Computed properties of TaNb2WO6 (R3)

This crystal was built from Nb3WO6 (R3; itself made from V3MoO6 by substitution) by replacing 33.3% of the Nb by Ta in an ordered pattern.

Structure relaxed by r2SCAN in our DFT code. Relaxed separately: the hybrid HSE06 (our DFT code), the machine-learned potential PET-MAD-S 1.6 and the hybrid HSE12 (our DFT code).

Computing times, on virtual CPUs of a shared AMD EPYC server
Method | k-points | One run
r2SCAN (our DFT code) | 8×8×8 | 91 s on 1 CPU
r2SCAN+D3(BJ)-ATM (our DFT code) | 8×8×8 | 58 s on 1 CPU
MGGAC (VASP) | 8×8×8 | not given
HSE06 (our DFT code) | 8×8×8 | 97 s on 8 CPUs
HSE12 (our DFT code) | 8×8×8 | 2.2 min on 8 CPUs
PET-MAD-S 1.6 | n/a | under 1 s on 1 CPU
PBEsol+DMFT (w2dynamics) | 8×8×8 | not given
One run is the wall time to compute the 10-atom cell from scratch, at fixed geometry with those k-points, plus any analysis of its bands, orbitals and charges, which differs between methods. DMFT's k-points and times are for primitive cells, which can have fewer atoms, and one run covers its bands and all the iterations of its loop.

HSE06 tends to make a metal's bands too wide and its moments too large, so a GGA is often nearer to measurement. HSE12 tends to make a metal's bands too wide and its moments too large, so a GGA is often nearer to measurement. HSE12 is a refit of the screened hybrid HSE06, with more exact exchange. The density of states is a broadened average over interpolated bands, and can be 20% or more from the value at the Fermi level itself.

{"space_group": "R3 (No. 146, hexagonal axes)", "abc_angstrom": [4.844, 4.844, 16.654], "angles": [90, 90, 120], "sites": [["O", "9b", 0.6591, 0.0037, 0.0825], ["O", "9b", 0.3341, 0.0115, 0.2515], ["Ta", "3a", 0, 0, 0.3368], ["Nb", "3a", 0, 0, 0.1626], ["Nb", "3a", 0, 0, 0.6625], ["W", "3a", 0, 0, 0.836]]}

Property | Method and value
Formation energy (eV/atom) | r2SCAN gives −2.141, HSE06 gives −1.949
Volume per atom (Å³) | r2SCAN gives 11.28, HSE06 gives 11.14, PET-MAD-S 1.6 gives 11.35, HSE12 gives 11.10
Density of states within 0.4 eV of E_F (states/eV per atom) | r2SCAN gives 0.57, HSE06 gives 0.43, HSE12 gives 0.38

It has no band gap in r2SCAN, and the states at the Fermi level are mainly Nb d and Ta d. It has none in HSE06 or HSE12 either. Dynamical mean-field theory (PBEsol+DMFT in w2dynamics; U = 3.1 eV and J = 0.48 eV on Nb d; a static U of 8 eV on O p) describes the paramagnet at 600 K. Such results depend on U and J, and some true Mott insulators stay metals. The paramagnet is a Fermi liquid. It has a mass enhancement of 1.2 and no large unscreened d moment.

At 0 K, r2SCAN finds it unstable, with imaginary vibration at the zone centre (down to 121i cm⁻¹).